Relaxed structures: La9Co2Sn3

In La9Co2Sn3, every Co atom was replaced by Mn, Fe or Ni. Each began in the structure of La9Co2Sn3, and the atoms and the lattice relaxed within its symmetry.

La9Co2Sn3 (P-3m1), relaxed in PBEsol (VASP):
{"group": "P-3m1", "cell": {"a": 7.24, "c": 8.885}, "sites": [["Co", "2d", "1/3", "2/3", 0.1776], ["La", "3e", 0, 0.5, 0], ["La", "6i", 0.1623, 0.3246, 0.3387], ["Sn", "1a", 0, 0, 0], ["Sn", "2d", "1/3", "2/3", 0.6642]]}

La9Co2Sn3 (P-3m1), relaxed in SG4 (VASP):
{"group": "P-3m1", "cell": {"a": 7.237, "c": 8.883}, "sites": [["Co", "2d", "1/3", "2/3", 0.1771], ["La", "3e", 0, 0.5, 0], ["La", "6i", 0.1623, 0.3246, 0.3385], ["Sn", "1a", 0, 0, 0], ["Sn", "2d", "1/3", "2/3", 0.6641]]}

La9Mn2Sn3 (P-3m1), unstable to distortion according to a learned potential, relaxed in PBEsol (VASP):
{"group": "P-3m1", "cell": {"a": 7.225, "c": 8.871}, "sites": [["La", "3e", 0, 0.5, 0], ["La", "6i", 0.1652, 0.3305, 0.3339], ["Mn", "2d", "1/3", "2/3", 0.1596], ["Sn", "1a", 0, 0, 0], ["Sn", "2d", "1/3", "2/3", 0.6596]]}

La9Mn2Sn3 (P-3m1), unstable to distortion according to a learned potential, relaxed in SG4 (VASP):
{"group": "P-3m1", "cell": {"a": 7.223, "c": 8.865}, "sites": [["La", "3e", 0, 0.5, 0], ["La", "6i", 0.1652, 0.3305, 0.3339], ["Mn", "2d", "1/3", "2/3", 0.1594], ["Sn", "1a", 0, 0, 0], ["Sn", "2d", "1/3", "2/3", 0.6597]]}

La9Fe2Sn3 (P-3m1), relaxed in PBEsol (VASP):
{"group": "P-3m1", "cell": {"a": 7.217, "c": 8.862}, "sites": [["Fe", "2d", "1/3", "2/3", 0.1658], ["La", "3e", 0, 0.5, 0], ["La", "6i", 0.1643, 0.3286, 0.335], ["Sn", "1a", 0, 0, 0], ["Sn", "2d", "1/3", "2/3", 0.6611]]}

La9Fe2Sn3 (P-3m1), relaxed in SG4 (VASP):
{"group": "P-3m1", "cell": {"a": 7.215, "c": 8.858}, "sites": [["Fe", "2d", "1/3", "2/3", 0.1656], ["La", "3e", 0, 0.5, 0], ["La", "6i", 0.1643, 0.3286, 0.3348], ["Sn", "1a", 0, 0, 0], ["Sn", "2d", "1/3", "2/3", 0.6612]]}

La9Ni2Sn3 (P-3m1), unstable to distortion according to a learned potential, relaxed in PBEsol (VASP):
{"group": "P-3m1", "cell": {"a": 7.284, "c": 8.926}, "sites": [["La", "3e", 0, 0.5, 0], ["La", "6i", 0.1588, 0.3177, 0.3423], ["Ni", "2d", "1/3", "2/3", 0.182], ["Sn", "1a", 0, 0, 0], ["Sn", "2d", "1/3", "2/3", 0.6666]]}

La9Ni2Sn3 (P-3m1), unstable to distortion according to a learned potential, relaxed in SG4 (VASP):
{"group": "P-3m1", "cell": {"a": 7.282, "c": 8.922}, "sites": [["La", "3e", 0, 0.5, 0], ["La", "6i", 0.159, 0.318, 0.3424], ["Ni", "2d", "1/3", "2/3", 0.1819], ["Sn", "1a", 0, 0, 0], ["Sn", "2d", "1/3", "2/3", 0.6663]]}
